Relaxed structures: CoSi

In CoSi, every Co atom was replaced by Ni or Ru. Each began in the structure of CoSi, and the atoms and the lattice relaxed within its symmetry.

RuSi (Pm-3m), held on the lattice of CoSi, relaxed in PBEsol (Quantum ESPRESSO):
{"group": "Pm-3m", "cell": {"a": 2.749}, "sites": [["Ru", "1a", 0, 0, 0], ["Si", "1b", 0.5, 0.5, 0.5]]}
